Tetragonal RbLi2SeCl from first principles

RbLi2SeCl was built from CsLi2SeCl (I4mm) by replacing Cs by Rb.

Method
We optimised the atoms and lattice with plane-wave HSE06 in VASP, keeping the symmetry. For comparison we relaxed it with r2SCAN (VASP), the machine-learned potential PET-OMAD-S and LAK (VASP).

Computing times, on virtual CPUs of a shared Intel Xeon server
Method | k-points | One run
HSE06 (VASP) | 5×5×5 | 4.9 min on 4 CPUs
r2SCAN (VASP) | 6×6×6 | 1.9 min on 1 CPU
SCAN+rVV10 (VASP) | 6×6×6 | 2.3 min on 1 CPU
LAK (VASP) | 6×6×6 | 2 min on 1 CPU
RS-DDH (VASP) | 3×3×3 | 69 s on 1 CPU
HSE06+BSE (VASP) | 6×6×6 | 11 min on 16 CPUs
PET-OMAD-S | n/a | under 1 s on 1 CPU
One run is the wall time to compute the 5-atom cell from scratch, at fixed geometry with those k-points, plus any analysis of its bands, orbitals and charges, which differs between methods. One run of RS-DDH (VASP) leaves out the run for its permittivity. Semilocal runs correct the energies, forces and stresses of HSE06 (VASP) for a coarse k-mesh, and a single run's time leaves them out. The time of a method with +BSE in its name includes its semilocal bands and screening, but not the run whose gap it borrows.

Properties
Property | Method and value
Band gap (eV) | HSE06 gives 3.83, r2SCAN gives 3.47, LAK gives 3.49
Formation energy (eV/atom) | HSE06 gives −1.587, r2SCAN gives −1.695, PET-OMAD-S gives −1.484, LAK gives −1.701
Volume per atom (Å³) | HSE06 gives 24.58, r2SCAN gives 24.12, PET-OMAD-S gives 23.56, LAK gives 23.95
Bulk modulus (GPa) | PET-OMAD-S gives 19
Harmonic-mean electron mass (m_e) | r2SCAN gives 0.411, LAK gives 0.447
Harmonic-mean hole mass (m_e) | r2SCAN gives 1.75, LAK gives 1.82
Shear modulus (GPa) | PET-OMAD-S gives 10
Highest TO phonon at Γ (cm⁻¹) | PET-OMAD-S gives 417

In HSE06 the gap is indirect; the conduction edge is mainly Cl s, Rb s and Se s. The hybrid RS-DDH in the program VASP disagrees on the band gap, giving 4.89 eV. Excitons were added by the Bethe-Salpeter equation (HSE06+BSE, in VASP), on r2SCAN bands moved rigidly to the gap of HSE06. The equation's k-mesh and limited bands can put its refractive index 5% off, or 10% near the absorption edge. HSE06's gap is often 1 to 3 eV too narrow in a wide-gap crystal, and about 1 eV in a thin film, which puts the excitons too low by as much, and an index up to 15% too high. In HSE06+BSE, the mean refractive index at 589 nm is 2.03.

Stability
At 0 K, PBEsol in the program Quantum ESPRESSO finds no imaginary vibration at the zone centre.

Structure
The crystal is tetragonal, I4mm (No. 107), with a = 4.248 Å, c = 13.623 Å. Its sites are Li 4b (0, 1/2, 0.2659); Cl 2a (0, 0, 0.6656); Se 2a (0, 0, 0.3587); Rb 2a (0, 0, 0.9967).